Relaxed structures: Ti5Si

One point defect at a time was put into Ti5Si: Si vacancy; N interstitial. The perfect cell has 24 atoms. Its lattice was held, and the atoms relaxed.

A neutral Si vacancy in Ti5Si (R32), 24-atom cell, relaxed in r2SCAN:
{"group": "R32", "cell": {"a": 10.065, "c": 13.268}, "sites": [["Si", "9e", 0, 0.499, 0.5], ["Ti", "6c", 0, 0, 0.1548], ["Ti", "9d", 0, 0.1961, 0], ["Ti", "9d", 0, 0.6956, 0], ["Ti", "18f", 0.0094, 0.5056, 0.849], ["Ti", "18f", 0.0307, 0.168, 0.6619]]}

A neutral Si vacancy in Ti5Si (R32), 24-atom cell, relaxed in PBEsol:
{"group": "R32", "cell": {"a": 9.959, "c": 13.198}, "sites": [["Si", "9e", 0, 0.4991, 0.5], ["Ti", "6c", 0, 0, 0.155], ["Ti", "9d", 0, 0.1963, 0], ["Ti", "9d", 0, 0.6954, 0], ["Ti", "18f", 0.0098, 0.5059, 0.8492], ["Ti", "18f", 0.0306, 0.168, 0.6618]]}

A neutral N interstitial in Ti5Si (R32), 24-atom cell, relaxed in r2SCAN:
25
Lattice="5.0327 2.9056 -4.4226 5.0327 -2.9056 4.4226 0 -5.8113 -4.4226" pbc="T T T"
Ti 5.013 -3.025 -6.836
Ti 7.926 -5.676 -4.422
Ti 5.956 -4.044 -4.395
Ti 3.431 -3.179 -4.424
Ti 5.491 -1.446 -4.437
Ti 2.541 -1.363 -2.474
Ti 7.463 -1.442 -2.487
Ti 5.068 -5.831 -2.4
Si 5.04 -2.877 -2.223
Si 7.536 1.446 -2.223
Ti 2.468 -4.33 -2.046
Ti 7.601 -4.284 -1.971
Ti 5.071 -0.061 -1.958
Ti 3.572 -2.667 -0.05
Ti 5.896 -7.206 -0.011
Ti 3.443 -5.991 -0.026
Ti 5.583 -4.422 -0.022
Ti 8.661 -2.417 -0.011
Ti 1.174 -1.777 -0.023
Ti 6.054 -1.772 -0.008
N 9.811 -0.426 -0.011
Ti 3.142 -0.006 0.003
Si 5.03 -5.845 2.182
Si 7.508 -1.464 2.218
Ti 4.926 -2.974 2.39

A neutral N interstitial in Ti5Si (R32), 24-atom cell, relaxed in PBEsol:
25
Lattice="4.9794 2.8749 -4.3992 4.9794 -2.8749 4.3992 0 -5.7498 -4.3992" pbc="T T T"
Ti 4.966 -3.002 -6.799
Ti 3.114 -5.753 -4.391
Ti 7.823 -5.604 -4.384
Ti 5.882 -3.995 -4.376
Ti 3.379 -3.141 -4.396
Ti 5.422 -1.43 -4.416
Ti 7.389 -1.428 -2.479
Ti 2.519 -1.338 -2.463
Ti 5.024 -5.767 -2.387
Si 4.985 -2.849 -2.211
Si 7.454 1.427 -2.211
Ti 2.439 -4.274 -2.035
Ti 7.527 -4.23 -1.959
Ti 5.014 -0.057 -1.943
Ti 5.813 -7.166 -0.011
Ti 3.407 -5.922 -0.031
Ti 5.535 -4.386 -0.026
Ti 3.544 -2.645 -0.045
Ti 8.583 -2.368 -0.011
Ti 1.18 -1.769 -0.037
Ti 5.996 -1.761 -0.006
N 9.702 -0.43 -0.011
Si 4.98 -5.781 2.167
Si 7.428 -1.445 2.21
Ti 4.863 -2.942 2.377
